Relaxed structures: CsCdCl3

In CsCdCl3, every Cd atom was replaced by Zn or Sr. Each began in the structure of CsCdCl3, and the atoms and the lattice relaxed within its symmetry.

CsZnCl3 (Pm-3m), unstable to distortion according to a learned potential, relaxed in PBEsol (VASP):
{"group": "Pm-3m", "cell": {"a": 4.958}, "sites": [["Cl", "3c", 0, 0.5, 0.5], ["Cs", "1a", 0, 0, 0], ["Zn", "1b", 0.5, 0.5, 0.5]]}

CsZnCl3 (Pm-3m), unstable to distortion according to a learned potential, relaxed in PBEsol+D3 (GPAW):
{"group": "Pm-3m", "cell": {"a": 4.939}, "sites": [["Cl", "3c", 0, 0.5, 0.5], ["Cs", "1a", 0, 0, 0], ["Zn", "1b", 0.5, 0.5, 0.5]]}

CsSrCl3 (Pm-3m), unstable to distortion according to a learned potential, relaxed in r2SCAN (VASP):
{"group": "Pm-3m", "cell": {"a": 5.668}, "sites": [["Cl", "3c", 0, 0.5, 0.5], ["Cs", "1a", 0, 0, 0], ["Sr", "1b", 0.5, 0.5, 0.5]]}

CsSrCl3 (Pm-3m), unstable to distortion according to a learned potential, relaxed in PBEsol (VASP):
{"group": "Pm-3m", "cell": {"a": 5.615}, "sites": [["Cl", "3c", 0, 0.5, 0.5], ["Cs", "1a", 0, 0, 0], ["Sr", "1b", 0.5, 0.5, 0.5]]}

CsSrCl3 (Pm-3m), unstable to distortion according to a learned potential, relaxed in PBEsol+D3 (GPAW):
{"group": "Pm-3m", "cell": {"a": 5.572}, "sites": [["Cl", "3c", 0, 0.5, 0.5], ["Cs", "1a", 0, 0, 0], ["Sr", "1b", 0.5, 0.5, 0.5]]}

CsSrCl3 (Pm-3m), held on the lattice of CsCdCl3, relaxed in r2SCAN (VASP):
{"group": "Pm-3m", "cell": {"a": 5.26}, "sites": [["Cl", "3c", 0, 0.5, 0.5], ["Cs", "1a", 0, 0, 0], ["Sr", "1b", 0.5, 0.5, 0.5]]}

CsSrCl3 (Pm-3m), held on the lattice of CsCdCl3, relaxed in PBEsol (VASP):
{"group": "Pm-3m", "cell": {"a": 5.209}, "sites": [["Cl", "3c", 0, 0.5, 0.5], ["Cs", "1a", 0, 0, 0], ["Sr", "1b", 0.5, 0.5, 0.5]]}

CsSrCl3 (Pm-3m), held on the lattice of CsCdCl3, relaxed in PBEsol+D3 (GPAW):
{"group": "Pm-3m", "cell": {"a": 5.179}, "sites": [["Cl", "3c", 0, 0.5, 0.5], ["Cs", "1a", 0, 0, 0], ["Sr", "1b", 0.5, 0.5, 0.5]]}
